Tetragonal HgPb3S2SeTe from first principles

HgPb3S2SeTe was built from Pb4S2SeTe (P4mm; itself made from PbS by substitution) by replacing 25% of the Pb by Mg in an ordered pattern, then replacing Mg by Hg.

Method
r2SCAN: meta-GGA DFT (VASP), gave the structure
PBEsol: plane-wave DFT (VASP), relaxed for itself
PET-MAD-S 1.6: machine-learned potential, relaxed for itself

Computing times, on virtual CPUs of a shared Intel Xeon server
Method | k-points | One run
r2SCAN (VASP) | 5×5×5 | not given
r2SCAN (GPAW) | 5×5×5 | 58 min on 8 CPUs
PBEsol (VASP) | 5×5×5 | not given
revTPSS (VASP) | 5×5×5 | not given
SCAN+rVV10 (VASP) | 5×5×5 | not given
HSE06 (VASP) | 3×3×3 | not given
PET-MAD-S 1.6 | n/a | under 1 s on 1 CPU
One run is the wall time to compute the 16-atom cell from scratch, at fixed geometry with those k-points, plus any analysis of its bands, orbitals and charges, which differs between methods.

An atom moved by 0.8 Å as the cell relaxed, so its bonds may not be those that it was built with. The formation energy's elemental references include the S8 molecule. The density of states is a broadened average over interpolated bands, and can be 20% or more from the value at the Fermi level itself.

Structure
The crystal is tetragonal (I4mm). Its primitive cell in POSCAR format:
HgPb3S2SeTe
1.0
-4.313 0 -4.313
-4.313 0 4.313
4.313 12.4515 0
S Se Te Pb Hg
4 2 2 6 2
Direct
0.2415 0.7415 0.483
0.7306 0.2306 0.4611
0.1251 0.1251 0.2501
0.6251 0.6251 0.2501
0.001 0.501 0.002
0.5239 0.0239 0.0478
0.3721 0.3721 0.7442
0.8721 0.8721 0.7442
0.0134 0.0134 0.0268
0.5134 0.5134 0.0268
0.8867 0.3867 0.7735
0.2381 0.2381 0.4762
0.7381 0.7381 0.4762
0.129 0.629 0.258
0.3605 0.8605 0.721
0.6295 0.1295 0.2589

Properties
Property | r2SCAN | PBEsol | PET-MAD-S 1.6
Formation energy (eV/atom) | −0.466 | −0.359 | −0.492
Volume per atom (Å³) | 28.95 | 27.67 | 29.31
Density of states within 0.4 eV of E_F (states/eV per atom) | 0.18 | 0.21 | n/a

It has no band gap in r2SCAN.

Stability
At 0 K, PET-MAD-S 1.6 finds it unstable, with imaginary vibration at the zone centre (down to 61i cm⁻¹).